Relaxed structures: ZrWSi2

In ZrWSi2 at 3 GPa, every Zr atom was replaced by Nb, Hf or Ta. Each began in the structure of ZrWSi2, and the atoms and the lattice relaxed at 3 GPa within its symmetry.

ZrWSi2 (Pmmm), at 3 GPa, relaxed in PBE (VASP):
{"group": "Pmmm", "cell": {"a": 3.503, "b": 3.921, "c": 4.622}, "sites": [["Si", "1f", 0.5, 0.5, 0], ["Si", "1g", 0, 0.5, 0.5], ["W", "1d", 0.5, 0, 0.5], ["Zr", "1a", 0, 0, 0]]}

ZrWSi2 (Pmmm), at 3 GPa, relaxed in r2SCAN+rVV10 (VASP):
{"group": "Pmmm", "cell": {"a": 3.491, "b": 3.904, "c": 4.575}, "sites": [["Si", "1f", 0.5, 0.5, 0], ["Si", "1g", 0, 0.5, 0.5], ["W", "1d", 0.5, 0, 0.5], ["Zr", "1a", 0, 0, 0]]}

NbWSi2 (Pmmm), at 3 GPa, relaxed in r2SCAN (VASP):
{"group": "Pmmm", "cell": {"a": 3.366, "b": 3.846, "c": 4.549}, "sites": [["Nb", "1a", 0, 0, 0], ["Si", "1f", 0.5, 0.5, 0], ["Si", "1g", 0, 0.5, 0.5], ["W", "1d", 0.5, 0, 0.5]]}

NbWSi2 (Pmmm), at 3 GPa, relaxed in LDA (Quantum ESPRESSO):
{"group": "Pmmm", "cell": {"a": 3.309, "b": 3.848, "c": 4.498}, "sites": [["Nb", "1a", 0, 0, 0], ["Si", "1f", 0.5, 0.5, 0], ["Si", "1g", 0, 0.5, 0.5], ["W", "1d", 0.5, 0, 0.5]]}

NbWSi2 (Pmmm), at 3 GPa, relaxed in PBE (VASP):
{"group": "Pmmm", "cell": {"a": 3.366, "b": 3.882, "c": 4.586}, "sites": [["Nb", "1a", 0, 0, 0], ["Si", "1f", 0.5, 0.5, 0], ["Si", "1g", 0, 0.5, 0.5], ["W", "1d", 0.5, 0, 0.5]]}

NbWSi2 (Pmmm), at 3 GPa, relaxed in r2SCAN+rVV10 (VASP):
{"group": "Pmmm", "cell": {"a": 3.357, "b": 3.855, "c": 4.547}, "sites": [["Nb", "1a", 0, 0, 0], ["Si", "1f", 0.5, 0.5, 0], ["Si", "1g", 0, 0.5, 0.5], ["W", "1d", 0.5, 0, 0.5]]}

HfWSi2 (Pmmm), at 3 GPa, relaxed in r2SCAN (VASP):
{"group": "Pmmm", "cell": {"a": 3.442, "b": 3.927, "c": 4.556}, "sites": [["Hf", "1a", 0, 0, 0], ["Si", "1f", 0.5, 0.5, 0], ["Si", "1g", 0, 0.5, 0.5], ["W", "1d", 0.5, 0, 0.5]]}

HfWSi2 (Pmmm), at 3 GPa, relaxed in LDA (Quantum ESPRESSO):
{"group": "Pmmm", "cell": {"a": 3.373, "b": 3.928, "c": 4.511}, "sites": [["Hf", "1a", 0, 0, 0], ["Si", "1f", 0.5, 0.5, 0], ["Si", "1g", 0, 0.5, 0.5], ["W", "1d", 0.5, 0, 0.5]]}

HfWSi2 (Pmmm), at 3 GPa, relaxed in PBE (VASP):
{"group": "Pmmm", "cell": {"a": 3.44, "b": 3.957, "c": 4.593}, "sites": [["Hf", "1a", 0, 0, 0], ["Si", "1f", 0.5, 0.5, 0], ["Si", "1g", 0, 0.5, 0.5], ["W", "1d", 0.5, 0, 0.5]]}

HfWSi2 (Pmmm), at 3 GPa, relaxed in r2SCAN+rVV10 (VASP):
{"group": "Pmmm", "cell": {"a": 3.422, "b": 3.942, "c": 4.528}, "sites": [["Hf", "1a", 0, 0, 0], ["Si", "1f", 0.5, 0.5, 0], ["Si", "1g", 0, 0.5, 0.5], ["W", "1d", 0.5, 0, 0.5]]}

TaWSi2 (Pmmm), at 3 GPa, relaxed in r2SCAN (VASP):
{"group": "Pmmm", "cell": {"a": 3.345, "b": 3.871, "c": 4.541}, "sites": [["Si", "1f", 0.5, 0.5, 0], ["Si", "1g", 0, 0.5, 0.5], ["Ta", "1a", 0, 0, 0], ["W", "1d", 0.5, 0, 0.5]]}

TaWSi2 (Pmmm), at 3 GPa, relaxed in LDA (Quantum ESPRESSO):
{"group": "Pmmm", "cell": {"a": 3.301, "b": 3.858, "c": 4.488}, "sites": [["Si", "1f", 0.5, 0.5, 0], ["Si", "1g", 0, 0.5, 0.5], ["Ta", "1a", 0, 0, 0], ["W", "1d", 0.5, 0, 0.5]]}

TaWSi2 (Pmmm), at 3 GPa, relaxed in PBE (VASP):
{"group": "Pmmm", "cell": {"a": 3.352, "b": 3.9, "c": 4.565}, "sites": [["Si", "1f", 0.5, 0.5, 0], ["Si", "1g", 0, 0.5, 0.5], ["Ta", "1a", 0, 0, 0], ["W", "1d", 0.5, 0, 0.5]]}

TaWSi2 (Pmmm), at 3 GPa, relaxed in r2SCAN+rVV10 (VASP):
{"group": "Pmmm", "cell": {"a": 3.332, "b": 3.876, "c": 4.52}, "sites": [["Si", "1f", 0.5, 0.5, 0], ["Si", "1g", 0, 0.5, 0.5], ["Ta", "1a", 0, 0, 0], ["W", "1d", 0.5, 0, 0.5]]}
